Relaxed structures: Rb2PdC2

Films of Rb2PdC2 with (11-20) faces were cut to different thicknesses. Each has the bulk's composition, and bare surfaces. The in-plane lattice was held at the bulk's, and all atoms relaxed.

The (11-20) surface of Rb2PdC2 (P-3m1), 5.5 Å film, relaxed in PBE (GPAW):
10
Lattice="5.2913 0 0 0 9.4446 0 0 0 15.7265" pbc="T T F"
Rb 3.583 2.36 6.129
Rb 1.708 7.084 6.129
Pd 0 0 7.864
C 2.01 0 7.865
C 3.281 0 7.865
Pd 0 4.722 7.862
C 2.01 4.722 7.862
C 3.281 4.722 7.862
Rb 1.708 2.362 9.598
Rb 3.583 7.083 9.598

The (11-20) surface of Rb2PdC2 (P-3m1), 8.2 Å film, relaxed in PBE (GPAW):
15
Lattice="5.2913 0 0 0 9.4446 0 0 0 18.4529" pbc="T T F"
Rb 3.657 1.866 6.51
Rb 1.634 7.579 6.51
Pd 0 4.722 6.56
C 2.011 4.678 6.582
C 3.28 4.767 6.582
Pd 0 0 9.226
C 3.283 0.008 9.226
Rb 1.371 3.191 9.226
Rb 3.921 6.254 9.226
C 2.008 9.436 9.226
Rb 3.657 1.866 11.943
Pd 0 4.722 11.893
C 2.011 4.678 11.871
C 3.28 4.767 11.871
Rb 1.634 7.579 11.943

The (11-20) surface of Rb2PdC2 (P-3m1), 10.9 Å film, relaxed in PBE (GPAW):
20
Lattice="5.2913 0 0 0 9.4446 0 0 0 21.1794" pbc="T T F"
Rb 3.584 1.903 6.411
Rb 1.708 7.542 6.411
Pd 0 4.722 6.841
C 2.011 4.682 6.861
C 3.28 4.763 6.861
Pd 0 0 8.874
C 2.009 0.004 8.896
C 3.282 9.44 8.896
Rb 1.412 3.153 9.436
Rb 3.879 6.291 9.436
Rb 3.879 1.569 11.743
Rb 1.412 7.876 11.743
Pd 0 4.722 12.305
C 2.009 4.726 12.283
C 3.282 4.718 12.283
Pd 0 0 14.338
C 3.28 0.041 14.318
C 2.011 9.404 14.318
Rb 1.708 2.82 14.768
Rb 3.584 6.625 14.768
